Relaxed structures: Y3GeN3O2

Biaxial strain was applied to Y3GeN3O2 in the (001) plane. Positive strain is tensile. Indices refer to the conventional cell of the ordered crystal (Fmm2). On the tetragonal axes of the simpler crystal in which N and O aren't told apart, (001) is of the type {110}. The atoms and the rest of the lattice relaxed, so that the only stress is the imposed one.

Y3GeN3O2 (Fmm2), -0.75% biaxial strain in the (001) plane, relaxed in r2SCAN (VASP):
{"group": "Fmm2", "cell": {"a": 9.055, "b": 11.001, "c": 9.009}, "sites": [["Ge", "8c", 0, 0.2474, 0.5037], ["N", "8c", 0, 0.1433, 0.1523], ["N", "16e", 0.1541, 0.1442, 0.5004], ["O", "8c", 0, 0.1419, 0.8487], ["O", "8d", 0.2424, 0, 0.7521], ["Y", "4a", 0, 0, 0.3269], ["Y", "4a", 0, 0, 0.6678], ["Y", "8b", 0.25, 0.25, 0.2422], ["Y", "8d", 0.1754, 0, 0.0028]]}

Y3GeN3O2 (Fmm2), -0.75% biaxial strain in the (001) plane, relaxed in PBEsol (VASP):
{"group": "Fmm2", "cell": {"a": 8.976, "b": 10.966, "c": 8.939}, "sites": [["Ge", "8c", 0, 0.2475, 0.4964], ["N", "8c", 0, 0.143, 0.8465], ["N", "16e", 0.1555, 0.1439, 0.4997], ["O", "8c", 0, 0.1415, 0.1529], ["O", "8d", 0.2427, 0, 0.248], ["Y", "4a", 0, 0, 0.3329], ["Y", "4a", 0, 0, 0.6724], ["Y", "8b", 0.25, 0.25, 0.2572], ["Y", "8d", 0.1744, 0, 0.997]]}

Y3GeN3O2 (Fmm2), +0.75% biaxial strain in the (001) plane, relaxed in r2SCAN (VASP):
{"group": "Fmm2", "cell": {"a": 9.191, "b": 11.168, "c": 8.925}, "sites": [["Ge", "8c", 0, 0.2472, 0.5036], ["N", "8c", 0, 0.1423, 0.1515], ["N", "16e", 0.153, 0.1449, 0.5013], ["O", "8c", 0, 0.1426, 0.8473], ["O", "8d", 0.2422, 0, 0.7526], ["Y", "4a", 0, 0, 0.3259], ["Y", "4a", 0, 0, 0.6694], ["Y", "8b", 0.25, 0.25, 0.2414], ["Y", "8d", 0.1777, 0, 0.0033]]}

Y3GeN3O2 (Fmm2), +0.75% biaxial strain in the (001) plane, relaxed in PBEsol (VASP):
{"group": "Fmm2", "cell": {"a": 9.112, "b": 11.132, "c": 8.854}, "sites": [["Ge", "8c", 0, 0.2471, 0.5035], ["N", "8c", 0, 0.1422, 0.1527], ["N", "16e", 0.1543, 0.1445, 0.5012], ["O", "8c", 0, 0.1421, 0.8458], ["O", "8d", 0.2425, 0, 0.7524], ["Y", "4a", 0, 0, 0.3265], ["Y", "4a", 0, 0, 0.6687], ["Y", "8b", 0.25, 0.25, 0.2421], ["Y", "8d", 0.1768, 0, 0.0035]]}

Y3GeN3O2 (Fmm2), +1.5% biaxial strain in the (001) plane, relaxed in r2SCAN (VASP):
{"group": "Fmm2", "cell": {"a": 9.26, "b": 11.251, "c": 8.884}, "sites": [["Ge", "8c", 0, 0.2471, 0.5036], ["N", "8c", 0, 0.1419, 0.1511], ["N", "16e", 0.1524, 0.1452, 0.5017], ["O", "8c", 0, 0.1431, 0.8465], ["O", "8d", 0.242, 0, 0.7528], ["Y", "4a", 0, 0, 0.3253], ["Y", "4a", 0, 0, 0.6703], ["Y", "8b", 0.25, 0.25, 0.2411], ["Y", "8d", 0.1789, 0, 0.0037]]}

Y3GeN3O2 (Fmm2), +1.5% biaxial strain in the (001) plane, relaxed in PBEsol (VASP):
{"group": "Fmm2", "cell": {"a": 9.18, "b": 11.215, "c": 8.814}, "sites": [["Ge", "8c", 0, 0.2469, 0.5035], ["N", "8c", 0, 0.1418, 0.1523], ["N", "16e", 0.1538, 0.1448, 0.5015], ["O", "8c", 0, 0.1426, 0.8451], ["O", "8d", 0.2424, 0, 0.7526], ["Y", "4a", 0, 0, 0.326], ["Y", "4a", 0, 0, 0.6696], ["Y", "8b", 0.25, 0.25, 0.2418], ["Y", "8d", 0.178, 0, 0.0038]]}

Y3GeN3O2 (Fmm2), +1.5% biaxial strain in the (001) plane, other dimensions held, relaxed in r2SCAN (VASP):
{"group": "Fmm2", "cell": {"a": 9.26, "b": 11.251, "c": 8.966}, "sites": [["Ge", "8c", 0, 0.2472, 0.5035], ["N", "8c", 0, 0.1421, 0.1507], ["N", "16e", 0.1522, 0.145, 0.5027], ["O", "8c", 0, 0.1429, 0.8476], ["O", "8d", 0.2425, 0, 0.7529], ["Y", "4a", 0, 0, 0.3246], ["Y", "4a", 0, 0, 0.6707], ["Y", "8b", 0.25, 0.25, 0.239], ["Y", "8d", 0.1792, 0, 0.0032]]}

Y3GeN3O2 (Fmm2), +1.5% biaxial strain in the (001) plane, other dimensions held, relaxed in PBEsol (VASP):
{"group": "Fmm2", "cell": {"a": 9.18, "b": 11.215, "c": 8.896}, "sites": [["Ge", "8c", 0, 0.2471, 0.5034], ["N", "8c", 0, 0.1419, 0.1519], ["N", "16e", 0.1536, 0.1446, 0.5024], ["O", "8c", 0, 0.1424, 0.8461], ["O", "8d", 0.2427, 0, 0.7528], ["Y", "4a", 0, 0, 0.3253], ["Y", "4a", 0, 0, 0.67], ["Y", "8b", 0.25, 0.25, 0.2401], ["Y", "8d", 0.1783, 0, 0.0034]]}
